Relaxed structures: TaN

In TaN, every Ta atom was replaced by V or Nb. Each began in the structure of TaN, and the atoms and the lattice relaxed within its symmetry.

TaN (P-6m2), relaxed in vdW-DF-cx (VASP):
{"group": "P-6m2", "cell": {"a": 2.931, "c": 2.883}, "sites": [["N", "1e", "2/3", "1/3", 0], ["Ta", "1b", 0, 0, 0.5]]}

VN (P-6m2), relaxed in vdW-DF-cx (VASP):
{"group": "P-6m2", "cell": {"a": 2.717, "c": 2.631}, "sites": [["N", "1e", "2/3", "1/3", 0], ["V", "1b", 0, 0, 0.5]]}

NbN (P-6m2), relaxed in vdW-DF-cx (VASP):
{"group": "P-6m2", "cell": {"a": 2.938, "c": 2.865}, "sites": [["N", "1e", "2/3", "1/3", 0], ["Nb", "1b", 0, 0, 0.5]]}

VN (P-6m2), held on the lattice of TaN, relaxed in PBE (Quantum ESPRESSO):
{"group": "P-6m2", "cell": {"a": 2.95, "c": 2.898}, "sites": [["N", "1e", "2/3", "1/3", 0], ["V", "1b", 0, 0, 0.5]]}

VN (P-6m2), held on the lattice of TaN, relaxed in vdW-DF-cx (VASP):
{"group": "P-6m2", "cell": {"a": 2.931, "c": 2.883}, "sites": [["N", "1e", "2/3", "1/3", 0], ["V", "1b", 0, 0, 0.5]]}
